Relaxed structures: Ti2Co3Ni4Al5

The amount of Ir in Ti2Co3Ni4Al5 was varied, by putting it in place of one Co atom (site 2 of 3) in cells of 56 and 28 atoms. In each cell the atoms and the lattice relaxed.

Ti2Co3Ni4Al5 (P4mm), relaxed in HSE06:
{"group": "P4mm", "cell": {"a": 2.818, "c": 21.014}, "sites": [["Al", "1b", 0.5, 0.5, 0.0676], ["Al", "1b", 0.5, 0.5, 0.2031], ["Al", "1b", 0.5, 0.5, 0.5021], ["Al", "1b", 0.5, 0.5, 0.7937], ["Al", "1b", 0.5, 0.5, 0.9324], ["Co", "1a", 0, 0, 0.0002], ["Co", "1a", 0, 0, 0.134], ["Co", "1a", 0, 0, 0.5735], ["Ni", "1a", 0, 0, 0.2706], ["Ni", "1a", 0, 0, 0.4327], ["Ni", "1a", 0, 0, 0.7249], ["Ni", "1a", 0, 0, 0.8659], ["Ti", "1b", 0.5, 0.5, 0.3526], ["Ti", "1b", 0.5, 0.5, 0.6464]]}

Ti2Co3Ni4Al5 (P4mm), relaxed in HSE12s:
{"group": "P4mm", "cell": {"a": 2.816, "c": 20.878}, "sites": [["Al", "1b", 0.5, 0.5, 0.0678], ["Al", "1b", 0.5, 0.5, 0.2032], ["Al", "1b", 0.5, 0.5, 0.5018], ["Al", "1b", 0.5, 0.5, 0.7939], ["Al", "1b", 0.5, 0.5, 0.9327], ["Co", "1a", 0, 0, 0.0005], ["Co", "1a", 0, 0, 0.134], ["Co", "1a", 0, 0, 0.5734], ["Ni", "1a", 0, 0, 0.2703], ["Ni", "1a", 0, 0, 0.432], ["Ni", "1a", 0, 0, 0.7255], ["Ni", "1a", 0, 0, 0.8665], ["Ti", "1b", 0.5, 0.5, 0.3518], ["Ti", "1b", 0.5, 0.5, 0.6466]]}

Ir substituting for Co (site 2 of 3) in Ti2Co3Ni4Al5 (P4mm), 8.33% Ir, relaxed in r2SCAN:
{"group": "I4mm", "cell": {"a": 5.668, "c": 42.12}, "sites": [["Al", "8c", 0.2449, 0.2449, 0.6027], ["Al", "8c", 0.2455, 0.2455, 0.5327], ["Al", "8c", 0.2495, 0.2495, 0.9654], ["Al", "8c", 0.2498, 0.2498, 0.3965], ["Al", "8c", 0.2499, 0.2499, 0.7515], ["Co", "2a", 0, 0, 0.2869], ["Co", "2a", 0, 0, 0.4988], ["Co", "2a", 0, 0, 0.5671], ["Co", "2a", 0, 0, 0.7868], ["Co", "2a", 0, 0, 0.9992], ["Co", "4b", 0, 0.5, 0.0672], ["Co", "4b", 0, 0.5, 0.2868], ["Co", "4b", 0, 0.5, 0.4991], ["Ir", "2a", 0, 0, 0.0675], ["Ni", "2a", 0, 0, 0.1364], ["Ni", "2a", 0, 0, 0.2171], ["Ni", "2a", 0, 0, 0.3622], ["Ni", "2a", 0, 0, 0.4319], ["Ni", "2a", 0, 0, 0.6374], ["Ni", "2a", 0, 0, 0.7167], ["Ni", "2a", 0, 0, 0.8624], ["Ni", "2a", 0, 0, 0.9318], ["Ni", "4b", 0, 0.5, 0.1367], ["Ni", "4b", 0, 0.5, 0.2168], ["Ni", "4b", 0, 0.5, 0.3623], ["Ni", "4b", 0, 0.5, 0.4318], ["Ti", "8c", 0.249, 0.249, 0.1773], ["Ti", "8c", 0.2498, 0.2498, 0.823]]}

Ir substituting for Co (site 2 of 3) in Ti2Co3Ni4Al5 (P4mm), 8.33% Ir, relaxed in PBEsol:
{"group": "I4mm", "cell": {"a": 5.668, "c": 41.889}, "sites": [["Al", "8c", 0.2445, 0.2445, 0.6031], ["Al", "8c", 0.2453, 0.2453, 0.5329], ["Al", "8c", 0.2494, 0.2494, 0.9653], ["Al", "8c", 0.2498, 0.2498, 0.7517], ["Al", "8c", 0.2498, 0.2498, 0.3958], ["Co", "2a", 0, 0, 0.2874], ["Co", "2a", 0, 0, 0.4987], ["Co", "2a", 0, 0, 0.5675], ["Co", "2a", 0, 0, 0.7873], ["Co", "2a", 0, 0, 0.9993], ["Co", "4b", 0, 0.5, 0.0676], ["Co", "4b", 0, 0.5, 0.2873], ["Co", "4b", 0, 0.5, 0.499], ["Ir", "2a", 0, 0, 0.0679], ["Ni", "2a", 0, 0, 0.1369], ["Ni", "2a", 0, 0, 0.2173], ["Ni", "2a", 0, 0, 0.3611], ["Ni", "2a", 0, 0, 0.4314], ["Ni", "2a", 0, 0, 0.6383], ["Ni", "2a", 0, 0, 0.7168], ["Ni", "2a", 0, 0, 0.8613], ["Ni", "2a", 0, 0, 0.9312], ["Ni", "4b", 0, 0.5, 0.1375], ["Ni", "4b", 0, 0.5, 0.217], ["Ni", "4b", 0, 0.5, 0.3612], ["Ni", "4b", 0, 0.5, 0.4313], ["Ti", "8c", 0.2487, 0.2487, 0.1777], ["Ti", "8c", 0.2499, 0.2499, 0.8226]]}

Ir substituting for Co (site 2 of 3) in Ti2Co3Ni4Al5 (P4mm), 16.7% Ir, relaxed in r2SCAN:
28
Lattice="-2.8398 2.8398 0 -2.8398 -2.8398 0 2.8398 0 21.1337" pbc="T T T"
Al -1.42 -1.42 1.346
Al -1.42 1.42 1.346
Co -2.84 0 2.845
Ir 0 0 2.856
Al -1.42 -1.42 4.391
Al -1.42 1.42 4.391
Ni -2.84 0 5.821
Ni 0 0 5.823
Ti -1.42 -1.42 7.517
Ti -1.42 1.42 7.517
Ni -2.84 0 9.18
Ni 0 0 9.186
Al -1.42 -1.42 10.633
Al -1.42 1.42 10.633
Co -2.84 0 12.118
Co 0 0 12.119
Ti -1.42 -1.42 13.639
Ti -1.42 1.42 13.639
Ni -2.84 0 15.304
Ni 0 0 15.306
Al -1.42 -1.42 16.747
Al -1.42 1.42 16.747
Ni -2.84 0 18.234
Ni 0 0 18.231
Al -1.42 -1.42 19.655
Al -1.42 1.42 19.655
Co -2.84 0 21.063
Co 0 0 21.065

Ir substituting for Co (site 2 of 3) in Ti2Co3Ni4Al5 (P4mm), 16.7% Ir, relaxed in PBEsol:
28
Lattice="-2.837 2.837 0 -2.837 -2.837 0 2.837 0 21.0498" pbc="T T T"
Al -1.418 -1.418 1.344
Al -1.418 1.418 1.344
Co -2.837 0 2.847
Ir 0 0 2.858
Al -1.418 -1.418 4.39
Al -1.418 1.418 4.39
Ni -2.837 0 5.829
Ni 0 0 5.825
Ti -1.418 -1.418 7.502
Ti -1.418 1.418 7.502
Ni -2.837 0 9.148
Ni 0 0 9.155
Al -1.418 -1.418 10.598
Al -1.418 1.418 10.598
Co -2.837 0 12.085
Co 0 0 12.086
Ti -1.418 -1.418 13.57
Ti -1.418 1.418 13.57
Ni -2.837 0 15.205
Ni 0 0 15.207
Al -1.418 -1.418 16.655
Al -1.418 1.418 16.655
Ni -2.837 0 18.142
Ni 0 0 18.139
Al -1.418 -1.418 19.574
Al -1.418 1.418 19.574
Co -2.837 0 20.979
Co 0 0 20.977

Ir substituting for Co (site 2 of 3) in Ti2Co3Ni4Al5 (P4mm), 16.7% Ir, relaxed in HSE06:
28
Lattice="-2.83 2.83 0 -2.83 -2.83 0 2.83 0 21.1687" pbc="T T T"
Al -1.415 -1.415 1.351
Al -1.415 1.415 1.351
Co -2.83 0 2.832
Ir 0 0 2.847
Al -1.415 -1.415 4.383
Al -1.415 1.415 4.383
Ni -2.83 0 5.805
Ni 0 0 5.791
Ti -1.415 -1.415 7.513
Ti -1.415 1.415 7.513
Ni -2.83 0 9.192
Ni 0 0 9.2
Al -1.415 -1.415 10.642
Al -1.415 1.415 10.642
Co -2.83 0 12.139
Co 0 0 12.138
Ti -1.415 -1.415 13.67
Ti -1.415 1.415 13.67
Ni -2.83 0 15.34
Ni 0 0 15.354
Al -1.415 -1.415 16.789
Al -1.415 1.415 16.789
Ni -2.83 0 18.298
Ni 0 0 18.289
Al -1.415 -1.415 19.697
Al -1.415 1.415 19.697
Co -2.83 0 21.109
Co 0 0 21.106

Ir substituting for Co (site 2 of 3) in Ti2Co3Ni4Al5 (P4mm), 16.7% Ir, relaxed in HSE12s:
28
Lattice="-2.8324 2.8324 0 -2.8324 -2.8324 0 2.8324 0 21.003" pbc="T T T"
Al -1.416 -1.416 1.348
Al -1.416 1.416 1.348
Co -2.832 0 2.814
Ir 0 0 2.829
Al -1.416 -1.416 4.362
Al -1.416 1.416 4.362
Ni -2.832 0 5.77
Ni 0 0 5.759
Ti -1.416 -1.416 7.45
Ti -1.416 1.416 7.45
Ni -2.832 0 9.093
Ni 0 0 9.103
Al -1.416 -1.416 10.548
Al -1.416 1.416 10.548
Co -2.832 0 12.043
Co 0 0 12.043
Ti -1.416 -1.416 13.564
Ti -1.416 1.416 13.564
Ni -2.832 0 15.22
Ni 0 0 15.236
Al -1.416 -1.416 16.653
Al -1.416 1.416 16.653
Ni -2.832 0 18.162
Ni 0 0 18.151
Al -1.416 -1.416 19.539
Al -1.416 1.416 19.539
Co -2.832 0 20.947
Co 0 0 20.945
